Crystal record: Ga3B3N4As2 (P3m1)

Ga3B3N4As2 was modelled from Al3B3N4P2 (P3m1; itself made from BN by substitution) by replacing Al by Ga, then replacing P by As.

Method
rev-vdW-DF2: plane-wave DFT (Quantum ESPRESSO), gave the structure

Computing times, on virtual CPUs of a shared server
Method | k-points | One run
rev-vdW-DF2 (Quantum ESPRESSO) | 14×14×2 | 3.4 min on 8 CPUs
One run is the wall time to compute the 12-atom cell from scratch, at fixed geometry with those k-points, plus any analysis of its bands, orbitals and charges, which differs between methods.

A machine-learned potential finds that this structure, once disturbed, distorts and gains at least 224 meV per atom. The density of states is a broadened average over interpolated bands, and can be 20% or more from the value at the Fermi level itself.

Properties
Property | rev-vdW-DF2
Formation energy (eV/atom) | 0.221
Volume per atom (Å³) | 12.52
Density of states within 0.4 eV of E_F (states/eV per atom) | 0.27

It has no band gap in rev-vdW-DF2, and the states at the Fermi level are mainly N p and As p.

Stability
In rev-vdW-DF2 it is unstable against its elements.

Structure
data_Ga3B3N4As2
_symmetry_space_group_name_H-M 'P3m1'
_symmetry_Int_Tables_number 156
_cell_length_a 2.777
_cell_length_b 2.777
_cell_length_c 22.487
_cell_angle_alpha 90
_cell_angle_beta 90
_cell_angle_gamma 120
loop_
_atom_site_label
_atom_site_fract_x
_atom_site_fract_y
_atom_site_fract_z
B1 0.3333 0.6667 0.2368
B2 0.3333 0.6667 0.596
B3 0.3333 0.6667 0.452
N1 0 0 0.4512
N2 0.6667 0.3333 0.5948
N3 0 0 0.7241
N4 0.6667 0.3333 0.846
Ga1 0.3333 0.6667 0.1429
Ga2 0.3333 0.6667 0.8914
Ga3 0.3333 0.6667 0.7665
As1 0 0 0.9987
As2 0.6667 0.3333 0.2995